Relaxed structures: HfZrN

Films of HfZrN with (100) faces were cut to different thicknesses. Each has the bulk's composition, and bare surfaces. Indices refer to the conventional cell of the ordered crystal (Pmn21). On the tetragonal axes of the simpler crystal in which Zr and Hf aren't told apart, (100) is of the type {001}. The in-plane lattice was held at the bulk's, and all atoms relaxed.

The (100) surface of HfZrN (Pmn21), 4.9 Å film, relaxed in PBE:
9
Lattice="5.4736 0 0 0 5.3088 0 0 0 16.2826" pbc="T T F"
N 4.066 0.019 6.567
Zr 0.234 1.309 6.623
Hf 2.501 3.99 6.646
Hf 3.104 1.225 8.141
N 1.392 2.642 8.141
Zr 5.134 4.077 8.141
Hf 2.501 3.99 9.637
N 4.066 0.019 9.716
Zr 0.234 1.309 9.66

The (100) surface of HfZrN (Pmn21), 8.2 Å film, relaxed in PBE:
15
Lattice="5.4736 0 0 0 5.3088 0 0 0 19.5651" pbc="T T F"
N 4.052 0.041 6.595
Zr 0.214 1.333 6.59
Hf 2.512 3.971 6.64
N 1.397 2.643 8.014
Zr 5.134 4.092 8.148
Hf 3.094 1.203 8.191
Zr 0.348 1.45 9.783
Hf 2.406 3.841 9.783
N 4.091 5.305 9.783
Hf 3.094 1.203 11.374
Zr 5.134 4.092 11.417
N 1.397 2.643 11.551
Hf 2.512 3.971 12.925
N 4.052 0.041 12.97
Zr 0.214 1.333 12.975
